Relaxed structures: AlH3

Films of AlH3 with (11-20) faces were cut to different thicknesses. Each has the bulk's composition, and bare surfaces. The in-plane lattice was held at the bulk's, and all atoms relaxed.

AlH3 (R-3c), relaxed in PBEsol (GPAW):
{"group": "R-3c", "cell": {"a": 4.314, "c": 11.757}, "sites": [["Al", "6b", 0, 0, 0], ["H", "18e", 0, 0.342, 0.25]]}

The (11-20) surface of AlH3 (R-3c), 4.4 Å film, relaxed in PBEsol (GPAW):
16
Lattice="6.3378 -0.0772 0 -0.4092 4.6255 0 0 0 16.8487" pbc="T T F"
H 2.34 1.3 6.235
H 0.42 3.287 6.235
H 4.549 2.255 6.958
Al 2.897 2.105 7.498
Al -0.137 2.482 7.498
H 5.88 0.742 7.859
H 3.217 3.768 7.859
H 1.38 2.293 8.364
H 1.584 -0.019 8.485
H 3.422 1.455 8.99
H 5.676 3.054 8.99
Al 0.067 0.17 9.351
Al 2.692 4.417 9.351
H 4.753 -0.058 9.891
H 0.625 0.974 10.614
H 2.135 3.613 10.614

The (11-20) surface of AlH3 (R-3c), 6.6 Å film, relaxed in PBEsol (GPAW):
24
Lattice="6.3378 -0.0772 0 -0.4092 4.6255 0 0 0 19.0579" pbc="T T F"
H 2.304 1.321 6.249
H 0.455 3.266 6.249
H 4.549 2.255 6.851
Al 2.901 2.179 7.465
Al -0.141 2.408 7.465
H 5.935 0.709 7.996
H 3.162 3.801 7.996
H 1.38 2.293 8.358
H 3.607 1.442 8.82
H 5.49 3.068 8.82
H 1.584 -0.019 8.897
Al 0 0 9.529
Al 3.169 -0.039 9.529
H 4.753 -0.058 10.161
H 0.438 1.48 10.238
H 2.321 3.107 10.238
H 4.549 2.255 10.699
H 2.766 0.747 11.061
H -0.007 3.839 11.061
Al 6.07 2.141 11.592
Al 3.027 2.369 11.592
H 1.38 2.293 12.207
H 5.473 1.283 12.808
H 3.624 3.227 12.808

The (11-20) surface of AlH3 (R-3c), 8.8 Å film, relaxed in PBEsol (GPAW):
32
Lattice="6.3378 -0.0772 0 -0.4092 4.6255 0 0 0 21.267" pbc="T T F"
H 2.302 1.303 6.281
H 0.457 3.284 6.281
H 4.549 2.255 6.871
Al 2.906 2.157 7.496
Al -0.147 2.43 7.496
H 5.924 0.72 7.997
H 3.174 3.79 7.997
H 1.38 2.293 8.389
H 3.613 1.418 8.847
H 5.485 3.092 8.847
H 1.584 -0.019 8.87
Al 0.007 0.054 9.53
Al 2.753 4.533 9.53
H 4.753 -0.058 10.179
H 0.343 1.531 10.316
H 2.417 3.056 10.316
H 2.621 0.744 10.951
H 0.139 3.843 10.951
H 4.549 2.255 11.088
Al 2.957 2.22 11.737
Al -0.198 2.366 11.737
H 5.689 0.779 12.42
H 1.38 2.293 12.397
H 3.408 3.731 12.42
H 1.584 -0.019 12.878
H 3.378 1.477 13.27
H 5.719 3.033 13.27
Al 0.058 0.117 13.771
Al 2.702 4.47 13.771
H 4.753 -0.058 14.396
H 0.662 0.971 14.986
H 2.098 3.616 14.986

The (11-20) surface of AlH3 (R-3c), 11.0 Å film, relaxed in PBEsol (GPAW):
40
Lattice="6.3378 -0.0772 0 -0.4092 4.6255 0 0 0 23.4761" pbc="T T F"
H 2.302 1.312 6.296
H 0.457 3.275 6.296
H 4.549 2.255 6.887
Al 2.906 2.166 7.51
Al -0.146 2.421 7.51
H 5.927 0.714 8.02
H 3.17 3.795 8.02
H 1.38 2.293 8.406
H 1.584 -0.019 8.885
H 3.618 1.425 8.859
H 5.479 3.084 8.859
Al 0.011 0.034 9.553
Al 2.749 4.553 9.553
H 4.753 -0.058 10.201
H 0.354 1.525 10.311
H 2.405 3.061 10.311
H 2.614 0.765 10.974
H 0.145 3.822 10.974
H 4.549 2.255 11.065
Al -0.205 2.313 11.738
Al 2.964 2.274 11.738
H 1.38 2.293 12.411
H 5.783 0.727 12.502
H 3.314 3.783 12.502
H 3.523 1.487 13.165
H 5.574 3.023 13.165
H 1.584 -0.019 13.275
Al 3.18 -0.005 13.923
Al 5.918 4.515 13.923
H 4.753 -0.058 14.591
H 0.449 1.464 14.617
H 2.31 3.123 14.617
H 4.549 2.255 15.07
H 2.758 0.753 15.456
H 0.001 3.834 15.456
Al 6.075 2.127 15.966
Al 3.023 2.382 15.966
H 1.38 2.293 16.589
H 5.471 1.273 17.18
H 3.626 3.236 17.18
